Relaxed structures: Sr3Ca3As4P2

One point defect at a time was put into Sr3Ca3As4P2: As-on-P antisite; Sr vacancy; Ca-on-Sr antisite. The perfect cell has 36 atoms. Its lattice was held, and the atoms relaxed.

A neutral As-on-P antisite in Sr3Ca3As4P2 (P-62m), 36-atom cell, relaxed in r2SCAN:
{"group": "R3m", "cell": {"a": 13.826, "c": 18.183}, "sites": [["As", "3a", 0, 0, 0.9325], ["As", "18c", 0.0004, 0.3334, 0.0985], ["As", "18c", 0.0005, 0.3334, 0.2349], ["Ca", "9b", 0.2032, 0.1016, 0.5003], ["Ca", "9b", 0.2037, 0.1019, 0.167], ["Ca", "9b", 0.2066, 0.1033, 0.8319], ["P", "3a", 0, 0, 0.0672], ["P", "3a", 0, 0, 0.2696], ["P", "3a", 0, 0, 0.3978], ["P", "3a", 0, 0, 0.6025], ["P", "3a", 0, 0, 0.7307], ["Sr", "9b", 0.0971, 0.5486, 0.6672], ["Sr", "9b", 0.0983, 0.5491, 0.3334], ["Sr", "9b", 0.0986, 0.5493, 0.9999]]}

A neutral As-on-P antisite in Sr3Ca3As4P2 (P-62m), 36-atom cell, relaxed in PBEsol:
{"group": "R3m", "cell": {"a": 13.717, "c": 17.854}, "sites": [["As", "3a", 0, 0, 0.9313], ["As", "18c", 0.0005, 0.3335, 0.2363], ["As", "18c", 0.0005, 0.3334, 0.0972], ["Ca", "9b", 0.2034, 0.1017, 0.5003], ["Ca", "9b", 0.204, 0.102, 0.167], ["Ca", "9b", 0.2072, 0.1036, 0.8318], ["P", "3a", 0, 0, 0.0681], ["P", "3a", 0, 0, 0.2686], ["P", "3a", 0, 0, 0.3986], ["P", "3a", 0, 0, 0.6017], ["P", "3a", 0, 0, 0.7318], ["Sr", "9b", 0.0982, 0.5491, 0.6672], ["Sr", "9b", 0.0994, 0.5497, 0.3335], ["Sr", "9b", 0.0998, 0.5499, 0.9999]]}

A neutral Sr vacancy in Sr3Ca3As4P2 (P-62m), 36-atom cell, spin-polarized, relaxed in r2SCAN:
35
Lattice="7.9824 0 6.0609 -3.9912 6.913 6.0609 -3.9912 -6.913 6.0609" pbc="T T T"
P 0.019 0 1.178
P -0.049 0 4.944
Sr -1.423 -2.471 6.06
Sr -1.423 2.471 6.06
P -0.058 0 7.17
As 0.02 -4.605 7.848
As 0.02 4.605 7.848
As -3.987 -2.323 7.864
As 3.986 -2.315 7.873
As -3.987 2.323 7.864
As 3.986 2.315 7.873
Ca 1.243 -2.046 9.011
Ca 5.491 0 9.032
Ca 1.243 2.046 9.011
Ca -2.436 0 9.089
Ca -2.752 -4.84 9.165
Ca -2.752 4.84 9.165
As 0.02 -4.587 10.298
As -3.989 -2.306 10.329
As 3.988 -2.319 10.331
As -3.989 2.306 10.329
As 3.988 2.319 10.331
As 0.02 4.587 10.298
P 0.013 0 10.958
Sr 2.549 -4.498 12.133
Sr -1.39 -2.469 12.113
Sr -5.142 0 12.136
Sr 2.84 0 12.123
Sr -1.39 2.469 12.113
Sr 2.549 4.498 12.133
P 0.009 0 13.267
Ca 1.216 -2.085 15.153
Ca -2.47 0 15.208
Ca 1.216 2.085 15.153
P 0.018 0 17.043

A neutral Sr vacancy in Sr3Ca3As4P2 (P-62m), 36-atom cell, spin-polarized, relaxed in PBEsol:
35
Lattice="7.9193 0 5.9513 -3.9596 6.8583 5.9513 -3.9596 -6.8583 5.9513" pbc="T T T"
P 0.032 0 1.169
P -0.073 0 4.813
Sr -1.418 -2.425 5.953
Sr -1.418 2.425 5.953
P -0.066 0 7.069
As 0.019 -4.571 7.7
As -3.966 -2.311 7.705
As 3.956 -2.276 7.682
As -3.966 2.311 7.705
As 3.956 2.276 7.682
As 0.019 4.571 7.7
Ca 1.225 -2.008 8.833
Ca 1.225 2.008 8.833
Ca -2.418 0 8.917
Ca 5.47 0 8.884
Ca -2.731 -4.818 9.019
Ca -2.731 4.818 9.019
As 3.945 -2.295 10.145
As 3.945 2.295 10.145
As 0.029 -4.56 10.154
As -3.961 -2.295 10.172
As -3.961 2.295 10.172
As 0.029 4.56 10.154
P 0.012 0 10.747
Sr 2.557 -4.474 11.914
Sr -1.376 -2.432 11.894
Sr -5.11 0 11.919
Sr 2.805 0 11.903
Sr -1.376 2.432 11.894
Sr 2.557 4.474 11.914
P 0.007 0 13.047
Ca 1.206 -2.071 14.875
Ca -2.434 0 14.93
Ca 1.206 2.071 14.875
P 0.027 0 16.712

A neutral Ca-on-Sr antisite in Sr3Ca3As4P2 (P-62m), 36-atom cell, relaxed in r2SCAN:
36
Lattice="7.9824 0 6.0609 -3.9912 6.913 6.0609 -3.9912 -6.913 6.0609" pbc="T T T"
P 0.003 0 1.162
P 0.062 0 4.906
Sr -1.395 -2.43 6.06
Ca 2.784 0 6.065
Sr -1.395 2.43 6.06
P 0.062 0 7.223
As -3.987 -2.304 7.846
As 3.969 -2.261 7.81
As -3.987 2.304 7.846
As 3.969 2.261 7.81
As -0.005 -4.612 7.883
As -0.005 4.612 7.883
Ca -2.767 -4.811 9.107
Ca 1.218 -2.114 9.09
Ca -2.432 0 9.093
Ca 5.546 0 9.06
Ca 1.218 2.114 9.09
Ca -2.767 4.811 9.107
As -3.995 -2.304 10.327
As 3.994 -2.296 10.304
As -3.995 2.304 10.327
As 3.994 2.296 10.304
As -0.024 -4.647 10.377
As -0.024 4.647 10.377
P -0.008 0 10.959
Sr 2.587 -4.478 12.115
Sr -1.42 -2.44 12.13
Sr -5.165 0 12.126
Sr 2.812 0 12.114
Sr -1.42 2.44 12.13
Sr 2.587 4.478 12.115
P -0.003 0 13.289
Ca 1.215 -2.123 15.139
Ca 1.215 2.123 15.139
Ca -2.45 0 15.181
P 0.009 0 17.014

A neutral Ca-on-Sr antisite in Sr3Ca3As4P2 (P-62m), 36-atom cell, relaxed in PBEsol:
36
Lattice="7.9193 0 5.9513 -3.9596 6.8583 5.9513 -3.9596 -6.8583 5.9513" pbc="T T T"
P 0.003 0 1.156
P 0.06 0 4.801
Sr -1.378 -2.4 5.95
Ca 2.752 0 5.956
Sr -1.378 2.4 5.95
P 0.06 0 7.11
As 3.937 -2.24 7.643
As 3.937 2.24 7.643
As -0.005 -4.575 7.719
As -3.955 -2.286 7.679
As -3.955 2.286 7.679
As -0.005 4.575 7.719
Ca -2.743 -4.77 8.942
Ca 1.21 -2.1 8.927
Ca -2.414 0 8.927
Ca 5.501 0 8.898
Ca 1.21 2.1 8.927
Ca -2.743 4.77 8.942
As 3.964 -2.278 10.14
As 3.964 2.278 10.14
As -0.025 -4.612 10.215
As -3.963 -2.285 10.163
As -3.963 2.285 10.163
As -0.025 4.612 10.215
P -0.009 0 10.745
Sr 2.574 -4.453 11.895
Sr -1.405 -2.408 11.911
Sr -5.136 0 11.906
Sr 2.777 0 11.895
Sr -1.405 2.408 11.911
Sr 2.574 4.453 11.895
P -0.004 0 13.066
Ca 1.207 -2.11 14.864
Ca -2.434 0 14.908
Ca 1.207 2.11 14.864
P 0.01 0 16.688
